Relaxed structures: SiGe

In SiGe, one Si atom in 15 (next to 2 Ge and 2 Si) was replaced by B, P or Ga. All runs used one cell of 30 atoms, in which the atoms and the lattice relaxed.

SiGe (I-4m2), relaxed in LDA (CP2K):
{"group": "I-4m2", "cell": {"a": 3.878, "c": 16.453}, "sites": [["Ge", "2b", 0, 0, 0.5], ["Ge", "4f", 0, 0.5, 0.5862], ["Si", "2c", 0, 0.5, 0.25], ["Si", "4e", 0, 0, 0.1694]]}

B substituting for Si (next to 2 Ge and 2 Si) in SiGe (I-4m2), 1 in 15, relaxed in PBEsol (VASP):
30
Lattice="-7.7809 3.8829 0 -3.8879 -7.7608 0 5.8344 1.9389 8.2181" pbc="T T T"
Ge -3.666 -5.829 1.156
Ge -8.002 -1.929 1.156
Ge -3.924 -1.95 1.32
Ge -7.78 1.942 1.309
Ge -3.855 1.952 1.32
Ge -3.887 -3.945 2.706
Ge -7.781 -3.814 2.706
Ge -7.816 -0.038 2.702
Ge 0.036 0.04 2.702
Ge -3.89 0.001 2.755
Ge -5.834 -3.879 4.168
Ge -1.965 -3.851 4.177
Ge -5.868 -0.02 4.152
Ge -1.912 0.022 4.152
Ge 1.966 -0.03 4.177
Si 1.944 1.94 5.527
Si 1.979 -1.977 5.572
Si -5.782 -1.934 5.573
Si -1.978 -1.904 5.572
Si -1.998 1.936 5.573
Si 3.897 1.901 6.846
Si -0.008 1.979 6.846
Si 0.001 -1.94 6.85
Si -3.881 -1.711 6.991
Si -3.899 1.713 6.991
B -3.89 0.001 8.149
Si 0.068 -3.902 8.181
Si 3.87 -0.081 8.153
Si -0.067 0.021 8.181
Si 0.019 3.961 8.153

B substituting for Si (next to 2 Ge and 2 Si) in SiGe (I-4m2), 1 in 15, relaxed in LDA (CP2K):
30
Lattice="-7.697 3.8431 0 -3.8462 -7.6816 0 5.7716 1.9193 8.1225" pbc="T T T"
Ge -3.63 -5.769 1.154
Ge -7.912 -1.91 1.154
Ge -3.881 -1.93 1.314
Ge -7.697 1.922 1.303
Ge -3.815 1.932 1.314
Ge -3.845 -3.902 2.674
Ge -7.698 -3.778 2.674
Ge -7.73 -0.036 2.671
Ge -3.848 0.001 2.721
Ge 0.034 0.038 2.671
Ge -5.771 -3.84 4.111
Ge -1.943 -3.812 4.119
Ge -5.803 -0.019 4.096
Ge -1.893 0.021 4.096
Ge 1.944 -0.029 4.119
Si 1.958 -1.956 5.5
Si -5.719 -1.914 5.5
Si -1.957 -1.885 5.5
Si -1.977 1.916 5.5
Si 1.924 1.92 5.455
Si 0 -1.921 6.769
Si 3.855 1.883 6.766
Si -0.008 1.957 6.766
Si -3.84 -1.695 6.91
Si -3.856 1.697 6.91
Si 0.066 -3.861 8.092
Si 3.829 -0.078 8.064
B -3.848 0.001 8.065
Si -0.065 0.019 8.092
Si 0.018 3.918 8.064

P substituting for Si (next to 2 Ge and 2 Si) in SiGe (I-4m2), 1 in 15, relaxed in PBEsol (VASP):
30
Lattice="-7.8433 3.906 0 -3.9314 -7.8317 0 5.8874 1.9628 8.2821" pbc="T T T"
Ge -3.938 -5.882 1.326
Ge -7.84 -1.958 1.326
Ge -3.945 -1.957 1.321
Ge -7.845 1.949 1.306
Ge -3.903 1.949 1.321
Ge -7.86 -3.929 2.761
Ge -3.918 -3.91 2.761
Ge -7.875 0.012 2.763
Ge -3.924 -0.004 2.76
Ge 0.028 -0.02 2.763
Ge -5.889 -3.92 4.203
Ge -1.98 -3.905 4.222
Ge -5.893 -0.017 4.184
Ge -1.954 0.009 4.184
Ge 1.976 -0.009 4.222
Si -5.889 -1.952 5.585
Si 1.954 -1.984 5.587
Si -1.958 -1.93 5.587
Si -1.959 1.944 5.585
Si 1.964 1.959 5.581
Si -0.002 -1.957 6.903
Si -3.924 -1.939 6.903
Si -3.923 1.932 6.903
Si 3.923 1.937 6.893
Si 0.005 1.98 6.893
Si 0.002 -3.926 8.203
P -3.924 -0.004 8.221
Si -0.006 0.012 8.203
Si 3.913 -0.015 8.233
Si 0.015 3.933 8.233

P substituting for Si (next to 2 Ge and 2 Si) in SiGe (I-4m2), 1 in 15, relaxed in LDA (CP2K):
30
Lattice="-7.7428 3.8552 0 -3.8908 -7.7492 0 5.8168 1.947 8.194" pbc="T T T"
Ge -3.898 -5.821 1.325
Ge -7.744 -1.944 1.325
Ge -3.897 -1.939 1.316
Ge -7.747 1.92 1.305
Ge -3.853 1.923 1.316
Ge -7.769 -3.895 2.731
Ge -3.873 -3.87 2.731
Ge -7.776 0.004 2.734
Ge -3.875 -0.008 2.729
Ge 0.026 -0.02 2.734
Ge -5.821 -3.882 4.148
Ge -5.819 -0.022 4.131
Ge -1.931 0.006 4.131
Ge -1.958 -3.865 4.169
Ge 1.951 -0.006 4.169
Si 1.928 -1.959 5.52
Si -5.819 -1.937 5.516
Si -1.936 -1.912 5.52
Si -1.932 1.921 5.516
Si 1.942 1.939 5.514
Si -3.879 -1.926 6.828
Si -0.004 -1.935 6.828
Si -3.872 1.91 6.828
Si 3.877 1.922 6.819
Si 0.006 1.957 6.819
Si -0.001 -3.882 8.123
P -3.875 -0.008 8.142
Si -0.007 0.011 8.123
Si 3.866 -0.008 8.153
Si 0.017 3.887 8.153

Ga substituting for Si (next to 2 Ge and 2 Si) in SiGe (I-4m2), 1 in 15, relaxed in PBEsol (VASP):
30
Lattice="-7.8679 3.9358 0 -3.9336 -7.871 0 5.9007 1.9676 8.2959" pbc="T T T"
Ge -3.952 -5.897 1.323
Ge -7.85 -1.974 1.323
Ge -3.907 -1.97 1.322
Ge -7.868 1.968 1.336
Ge -3.961 1.971 1.322
Ge -7.863 -3.932 2.765
Ge -3.938 -3.939 2.765
Ge -7.844 -0.016 2.764
Ge -3.934 0 2.763
Ge -0.024 0.016 2.764
Ge -5.901 -3.935 4.205
Ge -1.954 -3.947 4.19
Ge -5.89 0.011 4.222
Ge -1.978 -0.011 4.222
Ge 1.954 0.011 4.19
Si -5.9 -1.973 5.585
Si -1.975 -1.991 5.585
Si 1.975 -1.944 5.585
Si -1.967 1.973 5.585
Si 1.967 1.968 5.588
Si -3.937 -2.009 6.907
Si 0 -1.968 6.912
Si -0.002 1.94 6.921
Si -3.93 2.01 6.907
Si 3.936 1.995 6.921
Ga -3.934 0 8.221
Si 3.951 0.024 8.231
Si -0.017 3.912 8.231
Si -0.018 -3.92 8.261
Si 0.018 -0.016 8.261

Ga substituting for Si (next to 2 Ge and 2 Si) in SiGe (I-4m2), 1 in 15, relaxed in LDA (CP2K):
30
Lattice="-7.7823 3.8923 0 -3.8922 -7.7866 0 5.8373 1.9472 8.204" pbc="T T T"
Ge -3.908 -5.835 1.317
Ge -7.767 -1.953 1.317
Ge -3.867 -1.949 1.316
Ge -7.783 1.946 1.329
Ge -3.916 1.949 1.316
Ge -7.779 -3.891 2.734
Ge -3.896 -3.897 2.734
Ge -7.76 -0.016 2.734
Ge -3.891 0 2.733
Ge -0.023 0.015 2.734
Ge -5.837 -3.894 4.149
Ge -1.934 -3.904 4.136
Ge 1.934 0.011 4.136
Ge -5.826 0.01 4.166
Ge -1.956 -0.011 4.166
Si -5.836 -1.953 5.516
Si -1.954 -1.969 5.517
Si 1.954 -1.924 5.517
Si 1.946 1.947 5.519
Si -1.947 1.952 5.516
Si -3.895 -1.987 6.83
Si 0 -1.947 6.837
Si -0.002 1.921 6.845
Si -3.888 1.986 6.83
Si 3.894 1.973 6.845
Ga -3.891 0 8.139
Si 3.907 0.023 8.147
Si -0.015 3.871 8.147
Si -0.017 -3.879 8.176
Si 0.016 -0.014 8.176
